Relaxed structures: In2GaSb3

In In2GaSb3, every Sb atom was replaced by N, P or As. Each began in the structure of In2GaSb3, and the atoms and the lattice relaxed within its symmetry.

In2GaSb3 (Imm2), relaxed in rev-vdW-DF2 (CP2K):
{"group": "Imm2", "cell": {"a": 4.599, "b": 13.784, "c": 6.498}, "sites": [["Ga", "2a", 0, 0, 0.9991], ["In", "4d", 0, 0.3353, 0.0006], ["Sb", "2b", 0, 0.5, 0.2712], ["Sb", "4d", 0, 0.1598, 0.2393]]}

In2GaN3 (Imm2), relaxed in rev-vdW-DF2 (CP2K):
{"group": "Imm2", "cell": {"a": 3.441, "b": 10.376, "c": 4.903}, "sites": [["Ga", "2a", 0, 0, 0.9976], ["In", "4d", 0, 0.3362, 0.9992], ["N", "2b", 0, 0.5, 0.7158], ["N", "4d", 0, 0.156, 0.7692]]}

In2GaP3 (Imm2), relaxed in rev-vdW-DF2 (CP2K):
{"group": "Imm2", "cell": {"a": 4.097, "b": 12.308, "c": 5.813}, "sites": [["Ga", "2a", 0, 0, 0.9987], ["In", "4d", 0, 0.336, 0.9997], ["P", "2b", 0, 0.5, 0.7238], ["P", "4d", 0, 0.1588, 0.764]]}

In2GaAs3 (Imm2), relaxed in rev-vdW-DF2 (CP2K):
{"group": "Imm2", "cell": {"a": 4.274, "b": 12.824, "c": 6.052}, "sites": [["As", "2b", 0, 0.5, 0.2745], ["As", "4d", 0, 0.1593, 0.2373], ["Ga", "2a", 0, 0, 0.0001], ["In", "4d", 0, 0.3359, 0.0004]]}

In2GaAs3 (Imm2), held on the lattice of In2GaSb3, relaxed in r2SCAN (VASP):
{"group": "Imm2", "cell": {"a": 4.536, "b": 13.603, "c": 6.419}, "sites": [["As", "2b", 0, 0.5, 0.272], ["As", "4d", 0, 0.1598, 0.2383], ["Ga", "2a", 0, 0, 0.0053], ["In", "4d", 0, 0.3362, 0.9981]]}

In2GaAs3 (Imm2), held on the lattice of In2GaSb3, relaxed in rev-vdW-DF2 (CP2K):
{"group": "Imm2", "cell": {"a": 4.599, "b": 13.784, "c": 6.498}, "sites": [["As", "2b", 0, 0.5, 0.2718], ["As", "4d", 0, 0.1602, 0.2384], ["Ga", "2a", 0, 0, 0.0054], ["In", "4d", 0, 0.3363, 0.9979]]}
